Crystal record: AuCrO2 (Cmcm)

This crystal was derived from CuCrO2 (P63/mmc) by replacing Cu by Au.

Method
Structure relaxed by PBEsol in our DFT code. Also run on that structure: PBEsol+U (VASP; U = 3.7 eV on Cr d, U = 4 eV on Cu d). Relaxed separately: the hybrid HSE06 (our DFT code).

Computing times, on virtual CPUs of a shared AMD EPYC server
Method | k-points | One run
PBEsol (our DFT code) | 8×5×2 | 70 s on 1 CPU
PBEsol+U (VASP) | 8×5×2 | not given
r2SCAN (our DFT code) | 8×5×2 | 56 s on 1 CPU
DD-r2SCANH (our DFT code) | 4×3×1 | 56 s on 2 CPUs
HSE06 (our DFT code) | 6×4×2 | 1.7 min on 4 CPUs
PBEsol+DMFT (w2dynamics) | 14×14×4 | not given
One run is the wall time to compute the 16-atom cell from scratch, at fixed geometry with those k-points, plus any analysis of its bands, orbitals and charges, which differs between methods. One run of DD-r2SCANH (our DFT code) leaves out the run for its permittivity. Semilocal runs correct the energies, forces and stresses of HSE06 (our DFT code) for a coarse k-mesh, and a single run's time leaves them out. DMFT's k-points and times are for primitive cells, which can have fewer atoms, and one run covers its bands and all the iterations of its loop.

The HSE06 k-mesh is coarse, which can put its gap about 0.05 eV off. Bulk AuCrO2 was computed with one antiparallel order, which can lower its symmetry. At its relaxed geometry under PBEsol, the parallel order ends about 85 meV per magnetic atom higher, and no other order was tried.

Structure
The crystal is orthorhombic (Cmcm). Its 16-atom cell in POSCAR format:
AuCrO2
1.0
2.9791 0 0
0 5.0142 0
0 0 12.3974
O Cr Au
8 4 4
Direct
0 0.3382 0.0815
0.5 0.1618 0.9185
0.5 0.1618 0.5815
0 0.3382 0.4185
0.5 0.8382 0.0815
0 0.6618 0.9185
0 0.6618 0.5815
0.5 0.8382 0.4185
0 0 0
0 0 0.5
0.5 0.5 0
0.5 0.5 0.5
0 0.3399 0.25
0.5 0.1601 0.75
0.5 0.8399 0.25
0 0.6601 0.75

Properties
Property | Method and value
Band gap (eV) | PBEsol gives 0.71, HSE06 gives 2.34, PBEsol+U gives 1.12
Formation energy (eV/atom) | PBEsol gives −1.287, HSE06 gives −1.492
Volume per atom (Å³) | PBEsol gives 11.57, HSE06 gives 11.98
Bulk modulus (GPa) | PBEsol gives 180

In PBEsol the gap is indirect; the valence edge is mainly Cr d and Au d. The machine-learned potential MACE-MPA-0 disagrees on the bulk modulus, giving 129 GPa. Dynamical mean-field theory (PBEsol+DMFT in w2dynamics; U = 5.7 eV and J = 0.7 eV on Cr d; a static U of 8 eV on O p) describes the paramagnet at 600 K. Such results depend on U and J, and a gap is typically 0.6 eV off. The paramagnet is an insulator, whose states are 12% Cr d just below the gap and 56% just above. It has a gap of about 1.2 eV and unscreened d moments of up to 2.9 μB.

Stability
At 0 K, PBEsol finds no imaginary vibration at the zone centre.